Relaxed structures: Ga5BAs6

One point defect at a time was put into Ga5BAs6: Ga vacancy (site 4 of 5); As vacancy (site 3 of 6); Li interstitial. The perfect cell has 72 atoms. Its lattice was held, and the atoms relaxed.

Ga5BAs6 (Cm), relaxed in r2SCAN:
{"group": "Cm", "cell": {"a": 20.284, "b": 3.907, "c": 6.782, "beta": 109.29}, "sites": [["As", "2a", 0.1298, 0.5, 0.5994], ["As", "2a", 0.1321, 0, 0.1579], ["As", "2a", 0.2788, 0.5, 0.4477], ["As", "2a", 0.2922, 0, 0.9579], ["As", "2a", 0.4559, 0.5, 0.2928], ["As", "2a", 0.4599, 0, 0.7894], ["B", "2a", 0.1684, 0.5, 0.3409], ["Ga", "2a", 0.0028, 0, 0.0083], ["Ga", "2a", 0.0031, 0.5, 0.4964], ["Ga", "2a", 0.1668, 0, 0.8314], ["Ga", "2a", 0.3297, 0.5, 0.1698], ["Ga", "2a", 0.3305, 0, 0.6582]]}

Ga5BAs6 (Cm), relaxed in PBEsol:
{"group": "Cm", "cell": {"a": 20.249, "b": 3.898, "c": 6.766, "beta": 109.32}, "sites": [["As", "2a", 0.1301, 0.5, 0.5981], ["As", "2a", 0.1325, 0, 0.1598], ["As", "2a", 0.2781, 0.5, 0.4474], ["As", "2a", 0.2923, 0, 0.9576], ["As", "2a", 0.4557, 0.5, 0.2931], ["As", "2a", 0.4601, 0, 0.7894], ["B", "2a", 0.1681, 0.5, 0.3397], ["Ga", "2a", 0.003, 0, 0.0091], ["Ga", "2a", 0.0035, 0.5, 0.4966], ["Ga", "2a", 0.1666, 0, 0.8314], ["Ga", "2a", 0.3295, 0.5, 0.1704], ["Ga", "2a", 0.3307, 0, 0.6575]]}

Ga5BAs6 (Cm), relaxed in r2SCAN+D3(BJ):
{"group": "Cm", "cell": {"a": 20.193, "b": 3.888, "c": 6.75, "beta": 109.3}, "sites": [["As", "2a", 0.1299, 0.5, 0.5996], ["As", "2a", 0.1321, 0, 0.1578], ["As", "2a", 0.2788, 0.5, 0.4478], ["As", "2a", 0.2922, 0, 0.9577], ["As", "2a", 0.4558, 0.5, 0.2928], ["As", "2a", 0.46, 0, 0.7894], ["B", "2a", 0.1683, 0.5, 0.3406], ["Ga", "2a", 0.0028, 0, 0.0084], ["Ga", "2a", 0.0032, 0.5, 0.4965], ["Ga", "2a", 0.1667, 0, 0.8316], ["Ga", "2a", 0.3296, 0.5, 0.1699], ["Ga", "2a", 0.3307, 0, 0.6581]]}

A neutral Ga vacancy (site 4 of 5) in Ga5BAs6 (Cm), 72-atom cell, relaxed in r2SCAN:
71
Lattice="0 11.7221 0 10.1687 5.861 -0.0225 4.5477 0 -12.7784" pbc="T T T"
Ga 11.25 3.914 -12.769
Ga 11.311 7.815 -12.755
Ga 11.25 11.715 -12.769
Ga 4.543 0.09 -12.73
Ga 4.543 3.817 -12.73
As 6.958 3.89 -12.088
As 9.953 5.872 -12.09
As 6.981 7.815 -12.103
As 9.953 9.758 -12.09
As 6.958 11.74 -12.088
As 9.955 13.676 -12.093
As 13.595 11.717 -11.969
As 13.595 15.634 -11.969
As 13.516 7.815 -11.676
Ga 10.221 5.88 -9.666
Ga 10.221 9.75 -9.666
Ga 10.137 13.676 -9.67
Ga 6.752 3.86 -9.558
Ga 6.799 7.815 -9.583
Ga 6.752 11.769 -9.558
Ga 3.434 5.803 -9.518
Ga 3.434 9.827 -9.518
As 12.559 6.085 -8.966
As 12.559 9.544 -8.966
As 9.075 3.917 -8.798
As 9.079 7.815 -8.802
As 9.075 11.712 -8.798
As 12.41 13.676 -8.839
As 5.684 5.859 -8.567
As 5.684 9.77 -8.567
As 5.525 1.954 -8.546
Ga 2.374 0.036 -6.514
Ga 2.374 3.872 -6.514
Ga 9.006 3.912 -6.397
B 5.708 5.854 -6.423
Ga 2.335 7.815 -6.399
Ga 9.007 7.815 -6.399
B 5.708 9.776 -6.423
Ga 9.006 11.717 -6.397
B 5.735 13.676 -6.449
As 4.728 3.908 -5.714
As 7.701 5.864 -5.705
As 4.721 7.815 -5.709
As 7.701 9.765 -5.705
As 4.728 11.721 -5.714
As 7.718 13.676 -5.705
As 11.348 7.815 -5.594
As 11.351 11.685 -5.604
As 11.351 15.666 -5.604
Ga 7.862 5.865 -3.276
Ga 7.862 9.764 -3.276
Ga 7.871 13.676 -3.281
Ga 4.523 3.904 -3.189
Ga 4.514 7.815 -3.179
Ga 4.523 11.725 -3.189
Ga 1.176 1.954 -3.136
Ga 1.175 5.831 -3.136
Ga 1.175 9.799 -3.136
As 10.153 13.676 -2.478
As 6.793 3.906 -2.398
As 10.123 5.881 -2.422
As 6.783 7.815 -2.392
As 10.123 9.749 -2.422
As 6.793 11.723 -2.398
As 3.407 1.954 -2.171
As 3.406 5.854 -2.168
As 3.406 9.775 -2.168
B 3.416 5.856 -0.026
Ga 0.059 7.815 -0.03
B 3.416 9.774 -0.026
B 3.411 13.676 -0.018

A neutral Ga vacancy (site 4 of 5) in Ga5BAs6 (Cm), 72-atom cell, relaxed in PBEsol:
71
Lattice="0 11.6931 0 10.1472 5.8466 -0.0187 4.5333 0 -12.7499" pbc="T T T"
Ga 4.527 0.104 -12.689
Ga 4.527 3.794 -12.689
Ga 11.22 3.907 -12.732
Ga 11.291 7.795 -12.703
Ga 11.22 11.684 -12.732
As 6.947 3.879 -12.066
As 9.915 5.86 -12.061
As 6.969 7.795 -12.083
As 9.915 9.731 -12.061
As 6.947 11.712 -12.066
As 9.919 13.642 -12.07
As 13.561 11.686 -11.931
As 13.561 15.598 -11.931
As 13.479 7.795 -11.568
Ga 10.218 5.866 -9.642
Ga 6.777 7.795 -9.564
Ga 10.218 9.725 -9.642
Ga 10.111 13.642 -9.649
Ga 6.729 3.84 -9.535
Ga 3.418 5.772 -9.483
Ga 3.418 9.819 -9.483
Ga 6.729 11.751 -9.535
As 12.57 6.148 -8.98
As 12.57 9.443 -8.98
As 9.056 3.913 -8.777
As 9.061 7.795 -8.783
As 9.056 11.678 -8.777
As 12.381 13.642 -8.817
As 5.456 1.949 -8.533
As 5.669 5.841 -8.536
As 5.669 9.749 -8.536
Ga 2.373 0.04 -6.526
Ga 2.373 3.857 -6.526
Ga 8.985 3.903 -6.378
B 5.688 5.839 -6.403
Ga 2.329 7.795 -6.381
Ga 8.988 7.795 -6.38
B 5.688 9.752 -6.403
Ga 8.985 11.687 -6.378
B 5.704 13.642 -6.437
As 4.723 3.897 -5.711
As 7.673 5.851 -5.696
As 4.72 7.795 -5.7
As 7.673 9.74 -5.696
As 4.723 11.694 -5.711
As 7.682 13.642 -5.71
As 11.327 7.795 -5.58
As 11.33 11.646 -5.592
As 11.33 15.638 -5.592
Ga 7.842 5.853 -3.272
Ga 7.842 9.738 -3.272
Ga 7.847 13.642 -3.288
Ga 4.508 3.894 -3.185
Ga 4.504 7.795 -3.168
Ga 4.508 11.697 -3.185
Ga 1.178 1.949 -3.128
Ga 1.176 5.809 -3.128
Ga 1.176 9.782 -3.128
As 10.127 13.642 -2.483
As 6.778 3.896 -2.39
As 10.095 5.871 -2.406
As 6.77 7.795 -2.37
As 10.095 9.72 -2.406
As 6.778 11.694 -2.39
As 3.401 1.949 -2.152
As 3.399 5.839 -2.149
As 3.399 9.752 -2.149
B 3.399 5.841 -0.02
Ga 0.06 7.795 -0.039
B 3.399 9.75 -0.02
B 3.398 13.642 -0.013

A neutral As vacancy (site 3 of 6) in Ga5BAs6 (Cm), 72-atom cell, relaxed in r2SCAN:
71
Lattice="0 11.7221 0 10.1687 5.861 -0.0225 4.5477 0 -12.7784" pbc="T T T"
Ga 11.184 11.923 -12.46
Ga 11.184 15.429 -12.46
As 6.963 3.852 -12.105
As 9.952 5.845 -12.075
As 7.001 7.815 -12.101
As 9.952 9.785 -12.075
As 6.963 11.778 -12.105
As 13.565 7.815 -11.955
As 13.629 11.727 -11.94
As 13.629 15.624 -11.94
Ga 10.445 13.676 -10.358
Ga 6.87 3.858 -9.552
Ga 10.115 5.852 -9.64
Ga 6.826 7.815 -9.56
Ga 10.115 9.778 -9.64
Ga 6.87 11.772 -9.552
Ga 3.441 1.954 -9.502
Ga 3.527 5.858 -9.503
Ga 3.527 9.772 -9.503
As 9.196 3.741 -8.958
As 9.196 11.889 -8.958
As 12.459 13.676 -8.901
As 12.42 5.845 -8.849
As 12.42 9.784 -8.849
As 9.075 7.815 -8.732
As 5.757 5.831 -8.556
As 5.757 9.799 -8.556
As 5.685 1.954 -8.543
Ga 2.341 7.815 -6.452
Ga 9.021 11.777 -6.503
Ga 9.021 15.575 -6.503
Ga 2.351 3.915 -6.41
B 5.742 5.842 -6.416
B 5.742 9.788 -6.416
Ga 2.351 11.714 -6.41
B 5.714 13.676 -6.401
Ga 8.965 7.815 -6.323
As 4.732 3.9 -5.688
As 7.718 5.801 -5.683
As 4.737 7.815 -5.744
As 7.718 9.829 -5.683
As 4.732 11.73 -5.688
As 7.7 13.676 -5.684
As 11.333 7.815 -5.603
As 11.335 11.732 -5.6
As 11.335 15.62 -5.6
Ga 7.821 5.774 -3.217
Ga 1.161 5.88 -3.15
Ga 4.528 7.815 -3.216
Ga 11.271 7.815 -3.199
Ga 1.161 9.749 -3.15
Ga 7.821 9.856 -3.217
Ga 7.821 13.676 -3.232
Ga 4.533 3.917 -3.145
Ga 4.533 11.712 -3.145
As 10.121 5.842 -2.455
As 10.121 9.787 -2.455
As 6.8 7.815 -2.43
As 10.115 13.676 -2.443
As 3.355 1.954 -2.177
As 6.743 3.838 -2.188
As 3.402 5.875 -2.191
As 3.402 9.755 -2.191
As 6.743 11.792 -2.188
B 2.926 1.954 -0.174
B 3.445 5.883 -0.061
B 3.445 9.746 -0.061
Ga 10.174 5.87 -0.047
Ga 0.08 7.815 -0.001
Ga 6.694 7.815 -0.025
Ga 10.174 9.759 -0.047

A neutral As vacancy (site 3 of 6) in Ga5BAs6 (Cm), 72-atom cell, relaxed in PBEsol:
71
Lattice="0 11.6931 0 10.1472 5.8466 -0.0187 4.5333 0 -12.7499" pbc="T T T"
Ga 11.141 11.913 -12.415
Ga 11.141 15.371 -12.415
As 6.955 3.85 -12.08
As 9.915 5.825 -12.053
As 6.991 7.795 -12.08
As 9.915 9.765 -12.053
As 6.955 11.741 -12.08
As 13.534 7.795 -11.922
As 13.589 11.699 -11.912
As 13.589 15.584 -11.912
Ga 10.417 13.642 -10.368
Ga 10.084 5.834 -9.62
Ga 10.084 9.757 -9.62
Ga 3.433 1.949 -9.476
Ga 6.855 3.85 -9.529
Ga 3.522 5.847 -9.481
Ga 6.806 7.795 -9.542
Ga 3.522 9.744 -9.481
Ga 6.855 11.741 -9.529
As 9.185 3.712 -8.943
As 9.185 11.879 -8.943
As 12.415 13.642 -8.885
As 12.387 5.827 -8.834
As 12.387 9.764 -8.834
As 9.052 7.795 -8.703
As 5.67 1.949 -8.514
As 5.746 5.817 -8.523
As 5.746 9.774 -8.523
Ga 8.998 11.75 -6.488
Ga 8.998 15.534 -6.488
Ga 2.348 3.908 -6.402
B 5.72 5.829 -6.396
Ga 2.335 7.795 -6.442
B 5.72 9.762 -6.396
Ga 2.348 11.683 -6.402
B 5.693 13.642 -6.385
Ga 8.943 7.795 -6.293
As 4.731 3.892 -5.683
As 7.69 5.783 -5.671
As 4.733 7.795 -5.738
As 7.69 9.808 -5.671
As 4.731 11.699 -5.683
As 7.67 13.642 -5.673
As 11.311 7.795 -5.589
As 11.308 11.702 -5.584
As 11.308 15.582 -5.584
Ga 7.802 5.752 -3.209
Ga 4.512 7.795 -3.208
Ga 11.258 7.795 -3.185
Ga 7.802 9.839 -3.209
Ga 7.796 13.642 -3.227
Ga 4.523 3.909 -3.142
Ga 1.162 5.868 -3.141
Ga 1.162 9.723 -3.141
Ga 4.523 11.682 -3.142
As 10.1 5.828 -2.45
As 6.787 7.795 -2.426
As 10.1 9.762 -2.45
As 10.086 13.642 -2.435
As 3.358 1.949 -2.163
As 6.727 3.826 -2.165
As 3.395 5.859 -2.173
As 3.395 9.732 -2.173
As 6.727 11.765 -2.165
B 2.936 1.949 -0.165
B 3.425 5.859 -0.052
B 3.425 9.731 -0.052
Ga 0.012 0.008 -0.025
Ga 0.012 3.889 -0.025
Ga 0.082 7.795 0.001
Ga 6.68 7.795 -0.021

A neutral Li interstitial in Ga5BAs6 (Cm), 72-atom cell, relaxed in r2SCAN:
73
Lattice="0 11.7221 0 10.1687 5.861 -0.0225 4.5477 0 -12.7784" pbc="T T T"
B 7.941 2.054 -12.78
Ga 11.261 3.948 -12.766
Ga 11.261 7.828 -12.766
B 7.941 9.722 -12.78
Ga 11.368 11.749 -12.704
As 7.002 3.951 -12.105
As 9.953 5.888 -12.077
As 7.002 7.825 -12.105
As 9.969 9.777 -12.055
As 9.969 13.721 -12.055
As 13.595 7.847 -11.951
As 6.924 11.749 -12.045
As 13.595 15.651 -11.951
As 13.674 11.749 -11.931
Ga 10.122 5.888 -9.653
Ga 6.784 3.935 -9.577
Ga 6.784 7.841 -9.577
Ga 10.121 9.797 -9.625
Ga 10.121 13.701 -9.625
Ga 3.44 1.982 -9.507
Ga 3.449 5.888 -9.484
Ga 3.44 9.794 -9.507
Ga 6.766 11.749 -9.532
As 9.047 3.937 -8.77
As 12.396 5.888 -8.84
As 9.047 7.839 -8.77
As 12.4 9.796 -8.828
As 9.041 11.749 -8.766
As 12.4 13.702 -8.828
As 5.673 1.993 -8.554
As 5.687 5.888 -8.556
As 5.673 9.783 -8.554
Ga 2.316 0.027 -6.402
B 5.683 2.006 -6.412
Ga 2.337 3.938 -6.388
Ga 8.972 3.933 -6.365
B 5.688 5.888 -6.41
Ga 2.337 7.838 -6.388
Ga 8.972 7.843 -6.365
B 5.683 9.77 -6.412
Ga 8.969 11.749 -6.361
As 4.716 11.749 -5.777
As 4.721 3.942 -5.724
As 7.679 5.888 -5.691
As 4.721 7.834 -5.724
As 7.671 9.795 -5.686
As 7.671 13.703 -5.686
As 11.321 7.845 -5.574
As 11.319 11.749 -5.57
As 11.321 15.653 -5.574
Ga 7.848 5.888 -3.272
Ga 7.832 9.796 -3.262
Ga 4.481 11.749 -3.317
Ga 7.832 13.702 -3.262
Ga 4.516 3.954 -3.21
Ga 4.516 7.822 -3.21
Ga 1.139 1.983 -3.134
Ga 1.169 5.888 -3.129
Ga 1.139 9.793 -3.134
As 6.772 3.938 -2.387
As 10.118 5.888 -2.441
As 6.772 7.838 -2.387
As 10.111 9.804 -2.449
As 6.74 11.749 -2.369
As 10.111 13.693 -2.449
As 3.384 2.009 -2.192
As 3.402 5.888 -2.174
As 3.384 9.766 -2.192
Li 4.409 11.749 -0.769
Ga 0.025 0.027 -0.005
Ga 0.078 3.913 -0.017
B 3.419 5.888 -0.03
Ga 0.078 7.862 -0.017

A neutral Li interstitial in Ga5BAs6 (Cm), 72-atom cell, relaxed in PBEsol:
73
Lattice="0 11.6931 0 10.1472 5.8466 -0.0187 4.5333 0 -12.7499" pbc="T T T"
B 7.92 2.029 -12.751
B 7.92 9.717 -12.751
Ga 11.231 3.938 -12.728
Ga 11.231 7.808 -12.728
Ga 11.348 11.72 -12.657
As 6.993 3.938 -12.085
As 9.916 5.873 -12.051
As 6.993 7.809 -12.085
As 9.934 9.755 -12.029
As 6.918 11.72 -12.029
As 9.934 13.684 -12.029
As 13.564 7.828 -11.919
As 13.657 11.72 -11.896
As 13.564 15.612 -11.919
Ga 6.763 3.926 -9.56
Ga 10.092 5.873 -9.632
Ga 6.763 7.82 -9.56
Ga 10.092 9.773 -9.605
Ga 10.092 13.667 -9.605
Ga 3.435 1.976 -9.482
Ga 3.444 5.873 -9.456
Ga 3.435 9.77 -9.482
Ga 6.748 11.72 -9.512
As 12.362 5.873 -8.822
As 12.367 9.771 -8.81
As 12.367 13.669 -8.81
As 9.022 3.927 -8.743
As 9.022 7.819 -8.743
As 9.018 11.72 -8.738
As 5.66 1.989 -8.524
As 5.674 5.873 -8.523
As 5.66 9.758 -8.524
Ga 2.312 0.027 -6.392
B 5.666 1.999 -6.396
Ga 2.334 3.929 -6.378
B 5.671 5.873 -6.391
Ga 2.334 7.818 -6.378
B 5.666 9.747 -6.396
Ga 8.951 3.922 -6.339
Ga 8.951 7.825 -6.339
Ga 8.948 11.72 -6.335
As 4.714 11.72 -5.779
As 4.718 3.932 -5.718
As 7.65 5.873 -5.68
As 4.718 7.814 -5.718
As 7.641 9.771 -5.674
As 7.641 13.669 -5.674
As 11.298 7.826 -5.556
As 11.296 11.72 -5.552
As 11.298 15.614 -5.556
Ga 7.824 5.873 -3.267
Ga 7.805 9.775 -3.254
Ga 4.46 11.72 -3.318
Ga 7.805 13.665 -3.254
Ga 4.501 3.944 -3.204
Ga 4.501 7.803 -3.204
Ga 1.138 1.979 -3.123
Ga 1.17 5.873 -3.118
Ga 1.138 9.768 -3.123
As 6.754 3.928 -2.375
As 10.09 5.873 -2.438
As 6.754 7.818 -2.375
As 10.082 9.782 -2.446
As 6.716 11.72 -2.353
As 10.082 13.658 -2.446
As 3.375 2.003 -2.175
As 3.394 5.873 -2.156
As 3.375 9.743 -2.175
Li 4.433 11.72 -0.786
Ga 0.028 0.027 -0.01
Ga 0.085 3.901 -0.021
B 3.407 5.873 -0.025
Ga 0.085 7.845 -0.021

A neutral Li interstitial in Ga5BAs6 (Cm), 72-atom cell, relaxed in r2SCAN+D3(BJ):
73
Lattice="0 11.6654 0 10.1222 5.8327 -0.0217 4.526 0 -12.7189" pbc="T T T"
B 7.9 2.039 -12.717
Ga 11.209 3.928 -12.703
Ga 11.209 7.79 -12.703
B 7.9 9.68 -12.717
Ga 11.318 11.692 -12.639
As 6.971 3.928 -12.05
As 9.906 5.859 -12.02
As 6.971 7.79 -12.05
As 9.922 9.731 -11.998
As 6.895 11.692 -11.992
As 9.922 13.653 -11.998
As 13.532 7.809 -11.895
As 13.615 11.692 -11.875
As 13.532 15.575 -11.895
Ga 10.075 5.859 -9.608
Ga 10.074 9.75 -9.581
Ga 10.074 13.635 -9.581
Ga 3.426 1.972 -9.463
Ga 6.752 3.915 -9.538
Ga 6.752 7.803 -9.538
Ga 3.426 9.747 -9.463
Ga 6.734 11.692 -9.492
Ga 3.435 5.859 -9.439
As 12.338 5.859 -8.799
As 12.342 9.748 -8.788
As 12.342 13.636 -8.788
As 9.004 3.918 -8.728
As 9.004 7.801 -8.728
As 8.998 11.692 -8.723
As 5.648 1.983 -8.516
As 5.663 5.859 -8.518
As 5.648 9.735 -8.516
Ga 2.306 0.027 -6.373
B 5.655 1.997 -6.383
Ga 2.326 3.919 -6.36
B 5.661 5.859 -6.38
Ga 2.326 7.8 -6.36
B 5.655 9.722 -6.383
Ga 8.932 3.913 -6.332
Ga 8.932 7.805 -6.332
Ga 8.929 11.692 -6.328
As 4.698 3.923 -5.697
As 7.644 5.859 -5.663
As 4.698 7.796 -5.697
As 7.635 9.747 -5.658
As 4.693 11.692 -5.75
As 7.635 13.637 -5.658
As 11.269 7.807 -5.547
As 11.267 11.692 -5.543
As 11.269 15.577 -5.547
Ga 7.81 5.859 -3.256
Ga 4.456 11.692 -3.303
Ga 4.493 3.934 -3.197
Ga 4.493 7.785 -3.197
Ga 7.793 9.749 -3.246
Ga 7.793 13.635 -3.246
Ga 1.134 1.973 -3.119
Ga 1.164 5.859 -3.114
Ga 1.134 9.745 -3.119
As 6.738 3.918 -2.373
As 10.069 5.859 -2.429
As 6.738 7.8 -2.373
As 10.063 9.757 -2.438
As 6.705 11.692 -2.355
As 10.063 13.627 -2.438
As 3.367 1.999 -2.18
As 3.386 5.859 -2.164
As 3.367 9.72 -2.18
Li 4.397 11.692 -0.768
Ga 0.028 0.027 -0.005
Ga 0.08 3.893 -0.017
B 3.401 5.859 -0.028
Ga 0.08 7.826 -0.017
